Relaxed structures: Ta4SiC2

One point defect at a time was put into Ta4SiC2: Ta vacancy (4-fold site); H interstitial. The perfect cell has 42 atoms. Its lattice was held, and the atoms relaxed.

Ta4SiC2 (Cmcm), relaxed in r2SCAN:
{"group": "Cmcm", "cell": {"a": 3.283, "b": 10.395, "c": 11.016}, "sites": [["C", "8f", 0, 0.363, 0.0621], ["Si", "4c", 0, 0.1064, 0.25], ["Ta", "4a", 0, 0, 0], ["Ta", "4c", 0, 0.4233, 0.25], ["Ta", "8f", 0, 0.2681, 0.6106]]}

Ta4SiC2 (Cmcm), relaxed in PBEsol:
{"group": "Cmcm", "cell": {"a": 3.265, "b": 10.34, "c": 10.987}, "sites": [["C", "8f", 0, 0.3636, 0.062], ["Si", "4c", 0, 0.1074, 0.25], ["Ta", "4a", 0, 0, 0], ["Ta", "4c", 0, 0.4235, 0.25], ["Ta", "8f", 0, 0.2673, 0.6103]]}

Ta4SiC2 (Cmcm), relaxed in r2SCAN+SOC:
{"group": "Cmcm", "cell": {"a": 3.28, "b": 10.397, "c": 11.007}, "sites": [["C", "8f", 0, 0.3631, 0.0621], ["Si", "4c", 0, 0.1065, 0.25], ["Ta", "4a", 0, 0, 0], ["Ta", "4c", 0, 0.4235, 0.25], ["Ta", "8f", 0, 0.268, 0.6107]]}

A neutral Ta vacancy (4-fold site) in Ta4SiC2 (Cmcm), 42-atom cell, relaxed in r2SCAN:
{"group": "C2/m", "cell": {"a": 10.395, "b": 9.849, "c": 11.016, "beta": 90.0}, "sites": [["C", "4i", 0.1368, 0.5, 0.5614], ["C", "4i", 0.1399, 0.5, 0.9372], ["C", "8j", 0.1367, 0.1659, 0.5634], ["C", "8j", 0.1386, 0.1734, 0.9363], ["Si", "4i", 0.1066, 0, 0.2575], ["Si", "8j", 0.1064, 0.3339, 0.2468], ["Ta", "2c", 0, 0, 0.5], ["Ta", "4g", 0, 0.334, 0], ["Ta", "4h", 0, 0.3335, 0.5], ["Ta", "4i", 0.0778, 0.5, 0.7502], ["Ta", "4i", 0.2318, 0.5, 0.3887], ["Ta", "4i", 0.24, 0.5, 0.1091], ["Ta", "8j", 0.0769, 0.1669, 0.7521], ["Ta", "8j", 0.2257, 0.1637, 0.1095], ["Ta", "8j", 0.2333, 0.1678, 0.391]]}

A neutral Ta vacancy (4-fold site) in Ta4SiC2 (Cmcm), 42-atom cell, relaxed in PBEsol:
{"group": "C2/m", "cell": {"a": 10.34, "b": 9.795, "c": 10.987, "beta": 90.0}, "sites": [["C", "4i", 0.1363, 0.5, 0.5613], ["C", "4i", 0.1396, 0.5, 0.9376], ["C", "8j", 0.1361, 0.166, 0.5632], ["C", "8j", 0.1371, 0.1726, 0.9368], ["Si", "4i", 0.1072, 0, 0.257], ["Si", "8j", 0.1074, 0.3341, 0.2469], ["Ta", "2c", 0, 0, 0.5], ["Ta", "4g", 0, 0.3349, 0], ["Ta", "4h", 0, 0.3336, 0.5], ["Ta", "4i", 0.0778, 0.5, 0.7502], ["Ta", "4i", 0.2328, 0.5, 0.389], ["Ta", "4i", 0.2408, 0.5, 0.1089], ["Ta", "8j", 0.0768, 0.1673, 0.7521], ["Ta", "8j", 0.2269, 0.1641, 0.1092], ["Ta", "8j", 0.2338, 0.1677, 0.3912]]}

A neutral Ta vacancy (4-fold site) in Ta4SiC2 (Cmcm), 42-atom cell, relaxed in r2SCAN+SOC:
{"group": "C2/m", "cell": {"a": 10.397, "b": 9.84, "c": 11.007, "beta": 90.0}, "sites": [["C", "4i", 0.1368, 0.5, 0.5613], ["C", "4i", 0.14, 0.5, 0.9373], ["C", "8j", 0.1366, 0.166, 0.5633], ["C", "8j", 0.1384, 0.1732, 0.9362], ["Si", "4i", 0.1067, 0, 0.2572], ["Si", "8j", 0.1066, 0.334, 0.2468], ["Ta", "2c", 0, 0, 0.5], ["Ta", "4g", 0, 0.334, 0], ["Ta", "4h", 0, 0.3335, 0.5], ["Ta", "4i", 0.0776, 0.5, 0.7502], ["Ta", "4i", 0.232, 0.5, 0.3888], ["Ta", "4i", 0.24, 0.5, 0.1091], ["Ta", "8j", 0.0766, 0.1671, 0.7521], ["Ta", "8j", 0.2257, 0.1638, 0.1094], ["Ta", "8j", 0.2333, 0.1678, 0.3909]]}

A neutral H interstitial in Ta4SiC2 (Cmcm), 42-atom cell, relaxed in r2SCAN:
{"group": "Amm2", "cell": {"a": 11.016, "b": 9.849, "c": 10.395}, "sites": [["C", "4c", 0.1877, 0, 0.3607], ["C", "4c", 0.3136, 0, 0.6342], ["C", "8f", 0.1877, 0.1669, 0.8618], ["C", "8f", 0.3122, 0.1668, 0.1352], ["H", "2a", 0, 0, 0.8339], ["Si", "2a", 0, 0, 0.1059], ["Si", "2b", 0.5, 0, 0.892], ["Si", "4d", 0, 0.1649, 0.6057], ["Si", "4e", 0.5, 0.1668, 0.3915], ["Ta", "2a", 0, 0, 0.4209], ["Ta", "2b", 0.5, 0, 0.5739], ["Ta", "4c", 0.1421, 0, 0.7289], ["Ta", "4c", 0.2529, 0, 0.9979], ["Ta", "4c", 0.3607, 0, 0.2662], ["Ta", "4d", 0, 0.1703, 0.9248], ["Ta", "4e", 0.5, 0.1669, 0.0747], ["Ta", "8f", 0.1393, 0.1673, 0.2296], ["Ta", "8f", 0.2499, 0.1667, 0.4976], ["Ta", "8f", 0.361, 0.1668, 0.7661]]}

A neutral H interstitial in Ta4SiC2 (Cmcm), 42-atom cell, relaxed in PBEsol:
{"group": "Amm2", "cell": {"a": 10.987, "b": 9.795, "c": 10.34}, "sites": [["C", "4c", 0.1878, 0, 0.3613], ["C", "4c", 0.3135, 0, 0.6336], ["C", "8f", 0.1879, 0.167, 0.8623], ["C", "8f", 0.3121, 0.1668, 0.1346], ["H", "2a", 0, 0, 0.8345], ["Si", "2a", 0, 0, 0.1066], ["Si", "2b", 0.5, 0, 0.8909], ["Si", "4d", 0, 0.1649, 0.6069], ["Si", "4e", 0.5, 0.1668, 0.3904], ["Ta", "2a", 0, 0, 0.4214], ["Ta", "2b", 0.5, 0, 0.5735], ["Ta", "4c", 0.1424, 0, 0.73], ["Ta", "4c", 0.2523, 0, 0.9981], ["Ta", "4c", 0.3604, 0, 0.2653], ["Ta", "4d", 0, 0.1706, 0.9249], ["Ta", "4e", 0.5, 0.1669, 0.0744], ["Ta", "8f", 0.1397, 0.1672, 0.2305], ["Ta", "8f", 0.2501, 0.1666, 0.4976], ["Ta", "8f", 0.3606, 0.1668, 0.7652]]}

A neutral H interstitial in Ta4SiC2 (Cmcm), 42-atom cell, relaxed in r2SCAN+SOC:
{"group": "Amm2", "cell": {"a": 11.007, "b": 9.84, "c": 10.397}, "sites": [["C", "4c", 0.1877, 0, 0.3607], ["C", "4c", 0.3137, 0, 0.6342], ["C", "8f", 0.1878, 0.1669, 0.862], ["C", "8f", 0.3122, 0.1668, 0.1351], ["H", "2a", 0, 0, 0.8341], ["Si", "2a", 0, 0, 0.1061], ["Si", "2b", 0.5, 0, 0.8919], ["Si", "4d", 0, 0.1648, 0.6058], ["Si", "4e", 0.5, 0.1668, 0.3913], ["Ta", "2a", 0, 0, 0.421], ["Ta", "2b", 0.5, 0, 0.5736], ["Ta", "4c", 0.142, 0, 0.729], ["Ta", "4c", 0.253, 0, 0.9979], ["Ta", "4c", 0.3607, 0, 0.2662], ["Ta", "4d", 0, 0.1703, 0.925], ["Ta", "4e", 0.5, 0.167, 0.0744], ["Ta", "8f", 0.1393, 0.1674, 0.2296], ["Ta", "8f", 0.2499, 0.1666, 0.4976], ["Ta", "8f", 0.361, 0.1668, 0.7661]]}
